Relaxed structures: Ag2CuSnSe4

In Ag2CuSnSe4, every Sn atom was replaced by Ti, Ge or Pb. Each began in the structure of Ag2CuSnSe4, and the atoms and the lattice relaxed within its symmetry.

Ag2CuSnSe4 (I-4), relaxed in r2SCAN (VASP):
{"group": "I-4", "cell": {"a": 5.957, "c": 11.476}, "sites": [["Ag", "2a", 0, 0, 0], ["Ag", "2d", 0, 0.5, 0.75], ["Cu", "2b", 0, 0, 0.5], ["Se", "8g", 0.23, 0.2371, 0.3821], ["Sn", "2c", 0, 0.5, 0.25]]}

Ag2CuSnSe4 (I-4), relaxed in PBEsol (GPAW):
{"group": "I-4", "cell": {"a": 5.878, "c": 11.47}, "sites": [["Ag", "2a", 0, 0, 0], ["Ag", "2d", 0, 0.5, 0.75], ["Cu", "2b", 0, 0, 0.5], ["Se", "8g", 0.2348, 0.7648, 0.617], ["Sn", "2c", 0, 0.5, 0.25]]}

Ag2CuTiSe4 (I-4), relaxed in PBEsol (GPAW):
{"group": "I-4", "cell": {"a": 5.764, "c": 11.363}, "sites": [["Ag", "2a", 0, 0, 0], ["Ag", "2d", 0, 0.5, 0.75], ["Cu", "2b", 0, 0, 0.5], ["Se", "8g", 0.2199, 0.2487, 0.3755], ["Ti", "2c", 0, 0.5, 0.25]]}

Ag2CuGeSe4 (I-4), relaxed in PBEsol (GPAW):
{"group": "I-4", "cell": {"a": 5.815, "c": 11.086}, "sites": [["Ag", "2a", 0, 0, 0], ["Ag", "2d", 0, 0.5, 0.75], ["Cu", "2b", 0, 0, 0.5], ["Ge", "2c", 0, 0.5, 0.25], ["Se", "8g", 0.2222, 0.2484, 0.3774]]}

Ag2CuPbSe4 (I-4), relaxed in PBEsol (GPAW):
{"group": "I-4", "cell": {"a": 5.909, "c": 11.658}, "sites": [["Ag", "2a", 0, 0, 0], ["Ag", "2d", 0, 0.5, 0.75], ["Cu", "2b", 0, 0, 0.5], ["Pb", "2c", 0, 0.5, 0.25], ["Se", "8g", 0.2249, 0.7553, 0.6127]]}

Ag2CuGeSe4 (I-4), held on the lattice of Ag2CuSnSe4, relaxed in r2SCAN (VASP):
{"group": "I-4", "cell": {"a": 5.958, "c": 11.476}, "sites": [["Ag", "2a", 0, 0, 0], ["Ag", "2d", 0, 0.5, 0.75], ["Cu", "2b", 0, 0, 0.5], ["Ge", "2c", 0, 0.5, 0.25], ["Se", "8g", 0.2149, 0.2523, 0.3754]]}

Ag2CuGeSe4 (I-4), held on the lattice of Ag2CuSnSe4, relaxed in PBEsol (GPAW):
{"group": "I-4", "cell": {"a": 5.878, "c": 11.47}, "sites": [["Ag", "2a", 0, 0, 0], ["Ag", "2d", 0, 0.5, 0.75], ["Cu", "2b", 0, 0, 0.5], ["Ge", "2c", 0, 0.5, 0.25], ["Se", "8g", 0.2212, 0.249, 0.3767]]}
